Orthorhombic Nb3WS8 from first principles

This crystal was built from WS2 (P63/mmc) by replacing 75% of the W by Mo in an ordered pattern, then replacing Mo by Nb.

How was it computed?
Structure relaxed by PBE+D3(BJ) in the program VASP.

Computing times, on virtual CPUs of a shared server
Method | k-points | Work | Runs | Total CPU time
PBE+D3(BJ) (VASP) | 10×10×10 | 5 cells of 12 atoms, relaxed | 32 | 18 h
SCAN (VASP) | 10×10×10 | 2 cells of 12 atoms, fixed geometry | 10 | 2.1 h
This crystal was computed as one of a series. A total includes any relaxation, mostly from another method's geometry, and further runs for band edges, spin states, other properties or references, whose cells and meshes can differ.

The formation energy's elemental references include the S8 molecule.

Where are the atoms?
The crystal is orthorhombic (Imm2). Its primitive cell in POSCAR format:
Nb3WS8
1.0
3.2653 0 0
0 0 -5.6589
1.6326 11.9561 2.8295
S Nb W
8 3 1
Direct
0.3096 0.0296 0.3808
0.8109 0.5176 0.3782
0.559 0.1071 0.882
0.0591 0.6069 0.8818
0.4404 0.8988 0.1192
0.9391 0.3894 0.1218
0.6909 0.9751 0.6182
0.191 0.4751 0.618
0.125 0.2077 0.7501
0.625 0.7076 0.7499
0.875 0.7967 0.25
0.375 0.2886 0.25

What does the calculation predict?
Method | Formation energy (eV/atom) | Volume per atom (Å³)
PBE+D3(BJ) | −1.102 | 18.41

It has no band gap in PBE+D3(BJ), and the states at the Fermi level are mainly Nb d and S p. The tight-binding model GFN1-xTB disagrees on the volume per atom, giving 16.82 Å³.